Relaxed structures: SiC

The crystal structure of SiC was changed from Imm2 to WC type, P63mc (form 1), wurtzite or P63mc (form 2). The composition was held, and the atoms and the lattice relaxed within each structure's symmetry.

SiC (Imm2), relaxed in PBEsol (VASP):
{"group": "Imm2", "cell": {"a": 2.937, "b": 2.938, "c": 24.373}, "sites": [["C", "2a", 0, 0, 0.2703], ["C", "2a", 0, 0, 0.4343], ["C", "2a", 0, 0, 0.8414], ["C", "2b", 0, 0.5, 0.6021], ["C", "2b", 0, 0.5, 0.8062], ["Si", "2a", 0, 0, 0.0554], ["Si", "2a", 0, 0, 0.6486], ["Si", "2b", 0, 0.5, 0.2227], ["Si", "2b", 0, 0.5, 0.3883], ["Si", "2b", 0, 0.5, 0.9805]]}

SiC (Imm2), relaxed in r2SCAN+D3(BJ) (VASP):
{"group": "Imm2", "cell": {"a": 2.942, "b": 2.944, "c": 24.168}, "sites": [["C", "2a", 0, 0, 0.0654], ["C", "2a", 0, 0, 0.2306], ["C", "2a", 0, 0, 0.6579], ["C", "2b", 0, 0.5, 0.1939], ["C", "2b", 0, 0.5, 0.398], ["Si", "2a", 0, 0, 0.4447], ["Si", "2a", 0, 0, 0.8512], ["Si", "2b", 0, 0.5, 0.019], ["Si", "2b", 0, 0.5, 0.6114], ["Si", "2b", 0, 0.5, 0.7779]]}

SiC (Imm2), relaxed in LDA (SIESTA):
{"group": "Imm2", "cell": {"a": 2.937, "b": 2.943, "c": 24.205}, "sites": [["C", "2a", 0, 0, 0.0655], ["C", "2a", 0, 0, 0.2299], ["C", "2a", 0, 0, 0.6586], ["C", "2b", 0, 0.5, 0.1939], ["C", "2b", 0, 0.5, 0.3979], ["Si", "2a", 0, 0, 0.4444], ["Si", "2a", 0, 0, 0.8513], ["Si", "2b", 0, 0.5, 0.0194], ["Si", "2b", 0, 0.5, 0.6116], ["Si", "2b", 0, 0.5, 0.7776]]}
